Tetragonal Pt2Ni2GeSi3 from first principles

The starting structure is that of NiSi (Pmmn), with 1/2 of the Ni replaced by Pt and 1/4 of the Si replaced by Ge in one ordered arrangement.

Structure relaxed by PBE in a DFT program. Relaxed separately: the machine-learned potential PET-OMat-S.

Computing times, on virtual CPUs of a shared Intel Xeon (Granite Rapids) server
Method | k-points | One run
PBE | 12×12×4 | 2.4 min on 1 CPU
r2SCAN | 12×12×4 | 2.6 min on 1 CPU
PET-OMat-S | n/a | under 1 s on 1 CPU
One run is the wall time to compute the 8-atom cell from scratch, at fixed geometry with those k-points, plus any analysis of its bands, orbitals and charges, which differs between methods.

The density of states is a broadened average over interpolated bands, and can be 20% or more from the value at the Fermi level itself. The properties listed below are for a state with no moment on Ni.

The crystal is tetragonal (P4mm). Its primitive cell in JSON:
{"lattice_angstrom": [[-3.358, 0.0, 0.0], [0.0, -3.358, 0.0], [0.0, 0.0, 9.8215]], "species": ["Si", "Si", "Si", "Ni", "Ni", "Ge", "Pt", "Pt"], "fractional": [[0.0, 0.0, 0.0961], [0.5, 0.5, 0.4075], [0.0, 0.0, 0.5677], [0.0, 0.0, 0.3301], [0.5, 0.5, 0.1771], [0.5, 0.5, 0.9338], [0.0, 0.0, 0.8353], [0.5, 0.5, 0.6524]]}

At 0 K, PBE finds no imaginary vibration at the zone centre.

Property | Method and value
Formation energy (eV/atom) | PBE gives −0.397, PET-OMat-S gives −0.390
Volume per atom (Å³) | PBE gives 13.84, PET-OMat-S gives 13.80
Bulk modulus (GPa) | PET-OMat-S gives 154
Density of states at E_F (states/eV per atom) | PBE gives 0.28
Highest phonon at Γ (cm⁻¹) | PBE gives 426, PET-OMat-S gives 425

It has no band gap in PBE.